Relaxed structures: Na2TaNbO6

A uniaxial stress strained Na2TaNbO6 along [0001]. Positive strain is tensile. The atoms and the rest of the lattice relaxed, so that the only stress is the imposed one.

Na2TaNbO6 (R3), -0.5% uniaxial strain along [0001], relaxed in PBE (VASP):
{"group": "R3", "cell": {"a": 5.551, "c": 13.756}, "sites": [["Na", "3a", 0, 0, 0.2431], ["Na", "3a", 0, 0, 0.7424], ["Nb", "3a", 0, 0, 0.5], ["O", "9b", 0.0022, 0.562, 0.7618], ["O", "9b", 0.0029, 0.4392, 0.2617], ["Ta", "3a", 0, 0, 0.0003]]}

Na2TaNbO6 (R3), +0.5% uniaxial strain along [0001], relaxed in PBE (VASP):
{"group": "R3", "cell": {"a": 5.538, "c": 13.894}, "sites": [["Na", "3a", 0, 0, 0.2415], ["Na", "3a", 0, 0, 0.7407], ["Nb", "3a", 0, 0, 0.4997], ["O", "9b", 0.0023, 0.5617, 0.7624], ["O", "9b", 0.0031, 0.4396, 0.2623], ["Ta", "3a", 0, 0, 0.0001]]}

Na2TaNbO6 (R3), +1% uniaxial strain along [0001], relaxed in PBE (VASP):
{"group": "R3", "cell": {"a": 5.532, "c": 13.963}, "sites": [["Na", "3a", 0, 0, 0.2407], ["Na", "3a", 0, 0, 0.7399], ["Nb", "3a", 0, 0, 0.4996], ["O", "9b", 0.0024, 0.5615, 0.7627], ["O", "9b", 0.0032, 0.4397, 0.2627], ["Ta", "3a", 0, 0, 0]]}

Na2TaNbO6 (R3), +1% uniaxial strain along [0001], other dimensions held, relaxed in PBE (VASP):
{"group": "R3", "cell": {"a": 5.544, "c": 13.963}, "sites": [["Na", "3a", 0, 0, 0.2601], ["Na", "3a", 0, 0, 0.7592], ["Nb", "3a", 0, 0, 0.5005], ["O", "9b", 0.1077, 0.3363, 0.0706], ["O", "9b", 0.1089, 0.7733, 0.5706], ["Ta", "3a", 0, 0, 0.0001]]}
